Relaxed structures: CsRbHgTe

In CsRbHgTe, one Te atom in 8 was replaced by As, Se or Sb. All runs used one cell of 32 atoms, in which the atoms and the lattice relaxed.

As substituting for Te in CsRbHgTe (F-43m), 1 in 8, spin-polarized, relaxed in r2SCAN:
{"group": "F-43m", "cell": {"a": 17.596}, "sites": [["As", "4a", 0, 0, 0], ["Cs", "16e", 0.1234, 0.1234, 0.1234], ["Cs", "16e", 0.1251, 0.1251, 0.6251], ["Hg", "4c", 0.25, 0.25, 0.25], ["Hg", "4d", 0.25, 0.25, 0.75], ["Hg", "24f", 0, 0, 0.249], ["Rb", "16e", 0.1244, 0.1244, 0.8756], ["Rb", "16e", 0.1254, 0.1254, 0.3746], ["Te", "4b", 0, 0, 0.5], ["Te", "24g", 0.0002, 0.25, 0.25]]}

As substituting for Te in CsRbHgTe (F-43m), 1 in 8, spin-polarized, relaxed in PBEsol:
{"group": "F-43m", "cell": {"a": 17.233}, "sites": [["As", "4a", 0, 0, 0], ["Cs", "16e", 0.1234, 0.1234, 0.1234], ["Cs", "16e", 0.1251, 0.1251, 0.6251], ["Hg", "4c", 0.25, 0.25, 0.25], ["Hg", "4d", 0.25, 0.25, 0.75], ["Hg", "24f", 0, 0, 0.2489], ["Rb", "16e", 0.1243, 0.1243, 0.8757], ["Rb", "16e", 0.1253, 0.1253, 0.3747], ["Te", "4b", 0, 0, 0.5], ["Te", "24g", 0.0002, 0.25, 0.25]]}

Se substituting for Te in CsRbHgTe (F-43m), 1 in 8, relaxed in r2SCAN:
{"group": "F-43m", "cell": {"a": 17.556}, "sites": [["Cs", "16e", 0.121, 0.121, 0.121], ["Cs", "16e", 0.1261, 0.1261, 0.6261], ["Hg", "4c", 0.25, 0.25, 0.25], ["Hg", "4d", 0.25, 0.25, 0.75], ["Hg", "24f", 0, 0, 0.2551], ["Rb", "16e", 0.1211, 0.1211, 0.8789], ["Rb", "16e", 0.1265, 0.1265, 0.3735], ["Se", "4a", 0, 0, 0], ["Te", "4b", 0, 0, 0.5], ["Te", "24g", 0.0005, 0.25, 0.25]]}

Se substituting for Te in CsRbHgTe (F-43m), 1 in 8, relaxed in PBEsol:
{"group": "F-43m", "cell": {"a": 17.203}, "sites": [["Cs", "16e", 0.1211, 0.1211, 0.1211], ["Cs", "16e", 0.1262, 0.1262, 0.6262], ["Hg", "4c", 0.25, 0.25, 0.25], ["Hg", "4d", 0.25, 0.25, 0.75], ["Hg", "24f", 0, 0, 0.256], ["Rb", "16e", 0.1212, 0.1212, 0.8788], ["Rb", "16e", 0.1265, 0.1265, 0.3735], ["Se", "4a", 0, 0, 0], ["Te", "4b", 0, 0, 0.5], ["Te", "24g", 0.0004, 0.25, 0.25]]}

Sb substituting for Te in CsRbHgTe (F-43m), 1 in 8, spin-polarized, relaxed in r2SCAN:
{"group": "F-43m", "cell": {"a": 17.675}, "sites": [["Cs", "16e", 0.1241, 0.1241, 0.6241], ["Cs", "16e", 0.1269, 0.1269, 0.1269], ["Hg", "4c", 0.25, 0.25, 0.25], ["Hg", "4d", 0.25, 0.25, 0.75], ["Hg", "24f", 0, 0, 0.2429], ["Rb", "16e", 0.124, 0.124, 0.376], ["Rb", "16e", 0.1276, 0.1276, 0.8724], ["Sb", "4a", 0, 0, 0], ["Te", "4b", 0, 0, 0.5], ["Te", "24g", 0.0002, 0.25, 0.75]]}

Sb substituting for Te in CsRbHgTe (F-43m), 1 in 8, spin-polarized, relaxed in PBEsol:
{"group": "F-43m", "cell": {"a": 17.306}, "sites": [["Cs", "16e", 0.1241, 0.1241, 0.6241], ["Cs", "16e", 0.127, 0.127, 0.127], ["Hg", "4c", 0.25, 0.25, 0.25], ["Hg", "4d", 0.25, 0.25, 0.75], ["Hg", "24f", 0, 0, 0.2409], ["Rb", "16e", 0.1239, 0.1239, 0.3761], ["Rb", "16e", 0.1276, 0.1276, 0.8724], ["Sb", "4a", 0, 0, 0], ["Te", "4b", 0, 0, 0.5], ["Te", "24g", 0.0001, 0.25, 0.75]]}
